Relaxed structures: La2Pd2In

Films of La2Pd2In with (100) faces were cut to different thicknesses. Each has the bulk's composition, and bare surfaces. The in-plane lattice was held at the bulk's, and all atoms relaxed.

The (100) surface of La2Pd2In (P4/mbm), 3.9 Å film, relaxed in r2SCAN:
5
Lattice="7.9439 0 0 0 3.9387 0 0 0 15.7382" pbc="T T F"
La 6.713 0 6.475
Pd 1.298 1.969 7.324
In 3.972 1.969 7.869
Pd 6.646 1.969 8.414
La 1.23 0 9.263

The (100) surface of La2Pd2In (P4/mbm), 3.9 Å film, relaxed in PBEsol:
5
Lattice="7.811 0 0 0 3.9103 0 0 0 15.7382" pbc="T T F"
La 6.664 0 6.467
Pd 1.27 1.955 7.325
In 3.906 1.955 7.869
Pd 6.541 1.955 8.413
La 1.147 0 9.271

The (100) surface of La2Pd2In (P4/mbm), 7.8 Å film, relaxed in r2SCAN:
10
Lattice="7.9439 0 0 0 3.9387 0 0 0 19.6436" pbc="T T F"
La 6.579 0 6.634
Pd 1.023 1.969 6.922
In 3.992 1.969 7.939
Pd 6.855 1.969 8.793
La 1.412 0 9.116
La 5.384 0 10.528
Pd 2.883 1.969 10.85
In 0.02 1.969 11.705
Pd 4.995 1.969 12.722
La 2.607 0 13.009

The (100) surface of La2Pd2In (P4/mbm), 7.8 Å film, relaxed in PBEsol:
10
Lattice="7.811 0 0 0 3.9103 0 0 0 19.6436" pbc="T T F"
La 6.526 0 6.649
Pd 1.055 1.955 7
In 3.883 1.955 7.937
Pd 6.705 1.955 8.769
La 1.359 0 9.171
La 5.264 0 10.473
Pd 2.799 1.955 10.875
In 7.789 1.955 11.706
Pd 4.961 1.955 12.644
La 2.62 0 12.994

The (100) surface of La2Pd2In (P4/mbm), 11.7 Å film, relaxed in r2SCAN:
15
Lattice="7.9439 0 0 0 3.9387 0 0 0 23.5491" pbc="T T F"
La 6.693 0 6.589
Pd 1.137 1.969 6.941
In 4.009 1.969 7.809
Pd 6.93 1.969 8.742
La 1.448 0 9.186
La 5.393 0 10.397
Pd 3.011 1.969 10.709
In 0 1.969 11.775
Pd 4.933 1.969 12.84
La 2.551 0 13.152
La 6.496 0 14.363
Pd 1.014 1.969 14.807
In 3.935 1.969 15.74
Pd 6.807 1.969 16.609
La 1.251 0 16.96

The (100) surface of La2Pd2In (P4/mbm), 11.7 Å film, relaxed in PBEsol:
15
Lattice="7.811 0 0 0 3.9103 0 0 0 23.5491" pbc="T T F"
La 6.601 0 6.654
Pd 1.11 1.955 7.013
In 3.924 1.955 7.875
Pd 6.786 1.955 8.789
La 1.407 0 9.231
La 5.287 0 10.419
Pd 2.93 1.955 10.748
In 0 1.955 11.775
Pd 4.881 1.955 12.801
La 2.524 0 13.13
La 6.404 0 14.318
Pd 1.026 1.955 14.76
In 3.887 1.955 15.674
Pd 6.701 1.955 16.536
La 1.21 0 16.895
